Monoclinic Sc2RuGeSi from first principles

The starting structure is a calculated one, made by putting other elements into a structure from the Materials Project or the Crystallography Open Database and relaxing it with the learned potential PET-OMat.

We optimised the atoms and lattice with plane-wave r2SCAN in our DFT code, keeping the symmetry. We then ran the hybrid HSE06 (our DFT code) on the result. For comparison we relaxed it with PBEsol (our DFT code) and the machine-learned potential PET-OMat-S.

Computing times, on virtual CPUs of a shared AMD EPYC server
Method | k-points | One run
r2SCAN (our DFT code) | 9×9×4 | 2.1 min on 1 CPU
r2SCAN (VASP) | 9×9×4 | not given
PBEsol (our DFT code) | 9×9×4 | 79 s on 1 CPU
HSE06 (our DFT code) | 9×9×4 | 1.8 min on 8 CPUs
HISS (our DFT code) | 9×9×4 | 1.7 min on 8 CPUs
PET-OMat-S | n/a | under 1 s on 1 CPU
One run is the wall time to compute the 10-atom cell from scratch, at fixed geometry with those k-points, plus any analysis of its bands, orbitals and charges, which differs between methods.

HSE06 tends to make a metal's bands too wide and its moments too large, so a GGA is often nearer to measurement. The density of states is a broadened average over interpolated bands, and can be 20% or more from the value at the Fermi level itself.

Property | r2SCAN | HSE06 | PBEsol | PET-OMat-S
Formation energy (eV/atom) | −0.957 | n/a | −0.928 | −0.864
Volume per atom (Å³) | 17.47 | n/a | 17.11 | 17.66
Bulk modulus (GPa) | n/a | n/a | 126 | 114
Density of states at E_F (states/eV per atom) | 0.50 | 0.36 | 0.57 | n/a
Shear modulus (GPa) | n/a | n/a | 69 | 63
Debye temperature from elasticity (K) | n/a | n/a | 447 | 430
Highest phonon at Γ (cm⁻¹) | n/a | n/a | 430 | 414

It has no band gap in r2SCAN, and the states at the Fermi level are mainly Sc d and Ru d. It has none in HSE06 or HISS either.

At 0 K, PBEsol finds no imaginary vibration at the zone centre.

Monoclinic, C2/m (No. 12), with a = 10.114 Å, b = 4.068 Å, c = 9.607 Å, β = 117.9°
Si 4i (0.6397, 0, 0.063)
Sc 4i (0.0028, 0, 0.171), 4i (0.1825, 0, 0.614)
Ge 4i (0.5210, 0, 0.378)
Ru 4i (0.2676, 0, 0.127)